Relaxed structures: MnRh2Ge

Films of MnRh2Ge with (110) faces were cut to different thicknesses. Each has the bulk's composition, and bare surfaces. Indices refer to the conventional cell of the ordered crystal (Fm-3m). The in-plane lattice was held at the bulk's, and all atoms relaxed.

MnRh2Ge (Fm-3m), spin-polarized, relaxed in PBEsol (VASP):
{"group": "Fm-3m", "cell": {"a": 5.995}, "sites": [["Ge", "4a", 0, 0, 0], ["Mn", "4b", 0, 0, 0.5], ["Rh", "8c", 0.25, 0.25, 0.25]]}

The (110) surface of MnRh2Ge (Fm-3m), 4.3 Å film, spin-polarized, relaxed in PBEsol (VASP):
8
Lattice="4.2392 0 0 0 5.9952 0 0 0 15.1253" pbc="T T F"
Mn 2.12 0 6.346
Ge 2.12 2.998 6.497
Rh 0 1.563 6.638
Rh 0 4.433 6.638
Rh 2.12 1.435 8.487
Rh 2.12 4.56 8.487
Ge 0 0 8.628
Mn 0 2.998 8.78

The (110) surface of MnRh2Ge (Fm-3m), 6.4 Å film, spin-polarized, relaxed in PBEsol (VASP):
12
Lattice="4.2392 0 0 0 5.9952 0 0 0 17.2505" pbc="T T F"
Mn 2.12 0 6.382
Ge 2.12 2.998 6.485
Rh 0 1.551 6.645
Rh 0 4.445 6.645
Ge 0 0 8.625
Rh 2.12 1.481 8.625
Mn 0 2.998 8.625
Rh 2.12 4.514 8.625
Rh 0 1.551 10.606
Rh 0 4.445 10.606
Ge 2.12 2.998 10.766
Mn 2.12 0 10.868

The (110) surface of MnRh2Ge (Fm-3m), 8.5 Å film, spin-polarized, relaxed in PBEsol (VASP):
16
Lattice="4.2392 0 0 0 5.9952 0 0 0 19.3758" pbc="T T F"
Mn 2.12 0 6.372
Ge 2.12 2.998 6.447
Rh 0 1.558 6.652
Rh 0 4.437 6.652
Ge 0 0 8.613
Rh 2.12 1.499 8.641
Rh 2.12 4.496 8.641
Mn 0 2.998 8.659
Mn 2.12 0 10.717
Rh 0 1.499 10.735
Rh 0 4.497 10.735
Ge 2.12 2.998 10.762
Rh 2.12 1.44 12.724
Rh 2.12 4.555 12.724
Ge 0 0 12.929
Mn 0 2.998 13.004
